Relaxed structures: TiPt2S2Se4

A uniaxial stress strained a sheet of TiPt2S2Se4 along a shortest lattice vector. Positive strain is tensile. The atoms and the rest of the lattice relaxed, so that the only stress is the imposed one.

A sheet of TiPt2S2Se4, relaxed in r2SCAN (VASP):
9
Lattice="3.6062 0 0 -1.8031 9.1317 0 0 0 16.1722" pbc="T T F"
Se 1.803 1.005 6.563
Se 1.803 7.165 6.755
Se 0 4.003 6.853
Pt 0 0.127 8.106
Pt 0 6.129 8.14
Ti 1.803 2.755 8.308
S 0 8.228 9.324
Se 1.803 5.111 9.535
S 0 2.004 9.7

A sheet of TiPt2S2Se4, relaxed in PBEsol (VASP):
9
Lattice="3.5775 0 0 -1.7888 9.0019 0 0 0 16.1722" pbc="T T F"
Se 1.789 0.992 6.53
Se 1.789 7.086 6.758
Se 0 3.922 6.879
Pt 0 0.176 8.108
Pt 0 6.044 8.137
Ti 1.789 2.648 8.317
S 0 8.137 9.308
Se 1.789 5.012 9.508
S 0 1.992 9.739

A sheet of TiPt2S2Se4, -2% uniaxial strain along a shortest lattice vector, relaxed in r2SCAN (VASP):
9
Lattice="3.5341 0 0 -1.767 9.1775 0 0 0 16.1722" pbc="T T F"
Se 1.767 1.027 6.541
Se 1.767 7.218 6.742
Se 0 4.039 6.85
Pt 0 0.129 8.105
Pt 0 6.158 8.147
Ti 1.767 2.765 8.297
S 0 8.258 9.336
Se 1.767 5.115 9.557
S 0 2 9.709

A sheet of TiPt2S2Se4, -2% uniaxial strain along a shortest lattice vector, relaxed in PBEsol (VASP):
9
Lattice="3.5059 0 0 -1.753 9.0532 0 0 0 16.1722" pbc="T T F"
Se 1.753 1.015 6.508
Se 1.753 7.144 6.745
Se 0 3.962 6.876
Pt 0 0.177 8.108
Pt 0 6.077 8.143
Ti 1.753 2.662 8.305
S 0 8.17 9.322
Se 1.753 5.018 9.53
S 0 1.988 9.747

A sheet of TiPt2S2Se4, -1% uniaxial strain along a shortest lattice vector, relaxed in r2SCAN (VASP):
9
Lattice="3.5701 0 0 -1.7851 9.1545 0 0 0 16.1722" pbc="T T F"
Se 1.785 1.016 6.552
Se 1.785 7.191 6.748
Se 0 4.021 6.851
Pt 0 0.128 8.106
Pt 0 6.144 8.143
Ti 1.785 2.76 8.302
S 0 8.243 9.33
Se 1.785 5.113 9.546
S 0 2.002 9.705

A sheet of TiPt2S2Se4, -1% uniaxial strain along a shortest lattice vector, relaxed in PBEsol (VASP):
9
Lattice="3.5417 0 0 -1.7709 9.0285 0 0 0 16.1722" pbc="T T F"
Se 1.771 1.004 6.519
Se 1.771 7.115 6.751
Se 0 3.942 6.878
Pt 0 0.177 8.108
Pt 0 6.061 8.14
Ti 1.771 2.655 8.311
S 0 8.155 9.315
Se 1.771 5.016 9.519
S 0 1.99 9.743

A sheet of TiPt2S2Se4, +1% uniaxial strain along a shortest lattice vector, relaxed in r2SCAN (VASP):
9
Lattice="3.6422 0 0 -1.8211 9.1092 0 0 0 16.1722" pbc="T T F"
Se 1.821 0.994 6.574
Se 1.821 7.139 6.761
Se 0 3.985 6.854
Pt 0 0.126 8.107
Pt 0 6.115 8.138
Ti 1.821 2.75 8.313
S 0 8.213 9.318
Se 1.821 5.109 9.524
S 0 2.006 9.695

A sheet of TiPt2S2Se4, +1% uniaxial strain along a shortest lattice vector, relaxed in PBEsol (VASP):
9
Lattice="3.6133 0 0 -1.8066 8.9772 0 0 0 16.1722" pbc="T T F"
Se 1.807 0.981 6.541
Se 1.807 7.058 6.764
Se 0 3.902 6.881
Pt 0 0.176 8.109
Pt 0 6.028 8.134
Ti 1.807 2.64 8.323
S 0 8.121 9.302
Se 1.807 5.008 9.496
S 0 1.994 9.735

A sheet of TiPt2S2Se4, +2% uniaxial strain along a shortest lattice vector, relaxed in r2SCAN (VASP):
9
Lattice="3.6783 0 0 -1.8392 9.0872 0 0 0 16.1722" pbc="T T F"
Se 1.839 0.984 6.585
Se 1.839 7.114 6.766
Se 0 3.968 6.856
Pt 0 0.125 8.107
Pt 0 6.1 8.135
Ti 1.839 2.745 8.318
S 0 8.198 9.312
Se 1.839 5.106 9.514
S 0 2.008 9.69

A sheet of TiPt2S2Se4, +2% uniaxial strain along a shortest lattice vector, relaxed in PBEsol (VASP):
9
Lattice="3.649 0 0 -1.8245 8.9546 0 0 0 16.1722" pbc="T T F"
Se 1.825 0.971 6.551
Se 1.825 7.032 6.769
Se 0 3.884 6.885
Pt 0 0.175 8.108
Pt 0 6.014 8.131
Ti 1.825 2.632 8.33
S 0 8.107 9.294
Se 1.825 5.006 9.484
S 0 1.996 9.731

A sheet of TiPt2S2Se4, +2% uniaxial strain along a shortest lattice vector, other dimensions held, relaxed in r2SCAN (VASP):
9
Lattice="3.6783 0 0 -1.8392 9.1316 0 0 0 16.1722" pbc="T T F"
Se 1.839 0.992 6.591
Se 1.839 7.152 6.769
Se 0 3.992 6.86
Pt 0 0.121 8.107
Pt 0 6.131 8.134
Ti 1.839 2.763 8.318
S 0 8.234 9.309
Se 1.839 5.13 9.51
S 0 2.012 9.685

A sheet of TiPt2S2Se4, +2% uniaxial strain along a shortest lattice vector, other dimensions held, relaxed in PBEsol (VASP):
9
Lattice="3.649 0 0 -1.8245 9.0043 0 0 0 16.1722" pbc="T T F"
Se 1.825 0.98 6.555
Se 1.825 7.075 6.774
Se 0 3.911 6.891
Pt 0 0.173 8.108
Pt 0 6.048 8.13
Ti 1.825 2.649 8.329
S 0 8.149 9.29
Se 1.825 5.032 9.479
S 0 2.001 9.727
